Relaxed structures: TiMoC

In TiMoC, every C atom was replaced by N or Si. Each began in the structure of TiMoC, and the atoms and the lattice relaxed within its symmetry.

TiMoC (I41md), relaxed in LDA (VASP):
{"group": "I4_1md", "cell": {"a": 4.196, "c": 8.45}, "sites": [["C", "4a", 0, 0, 0.5009], ["Mo", "4a", 0, 0, 0.7395], ["Ti", "4a", 0, 0, 0.2597]]}

TiMoC (I41md), relaxed in PBE (CP2K):
{"group": "I4_1md", "cell": {"a": 4.255, "c": 8.603}, "sites": [["C", "4a", 0, 0, 0.5008], ["Mo", "4a", 0, 0, 0.738], ["Ti", "4a", 0, 0, 0.2612]]}

TiMoN (I41md), relaxed in LDA (VASP):
{"group": "I4_1md", "cell": {"a": 4.166, "c": 7.999}, "sites": [["Mo", "4a", 0, 0, 0.7551], ["N", "4a", 0, 0, 0.4991], ["Ti", "4a", 0, 0, 0.2458]]}

TiMoSi (I41md), unstable to distortion according to a learned potential, relaxed in LDA (VASP):
{"group": "I4_1md", "cell": {"a": 4.885, "c": 7.775}, "sites": [["Mo", "4a", 0, 0, 0.8123], ["Si", "4a", 0, 0, 0.5048], ["Ti", "4a", 0, 0, 0.183]]}

TiMoSi (I41md), unstable to distortion according to a learned potential, relaxed in r2SCAN (our DFT code):
{"group": "I4_1md", "cell": {"a": 4.946, "c": 7.935}, "sites": [["Mo", "4a", 0, 0, 0.8055], ["Si", "4a", 0, 0, 0.5051], ["Ti", "4a", 0, 0, 0.1894]]}

TiMoN (I41md), held on the lattice of TiMoC, relaxed in PBEsol (our DFT code):
{"group": "I4_1md", "cell": {"a": 4.218, "c": 8.51}, "sites": [["Mo", "4a", 0, 0, 0.7399], ["N", "4a", 0, 0, 0.499], ["Ti", "4a", 0, 0, 0.2611]]}

TiMoN (I41md), held on the lattice of TiMoC, relaxed in LDA (VASP):
{"group": "I4_1md", "cell": {"a": 4.196, "c": 8.45}, "sites": [["Mo", "4a", 0, 0, 0.7403], ["N", "4a", 0, 0, 0.4991], ["Ti", "4a", 0, 0, 0.2606]]}

TiMoN (I41md), held on the lattice of TiMoC, relaxed in r2SCAN (our DFT code):
{"group": "I4_1md", "cell": {"a": 4.248, "c": 8.579}, "sites": [["Mo", "4a", 0, 0, 0.7398], ["N", "4a", 0, 0, 0.4985], ["Ti", "4a", 0, 0, 0.2617]]}
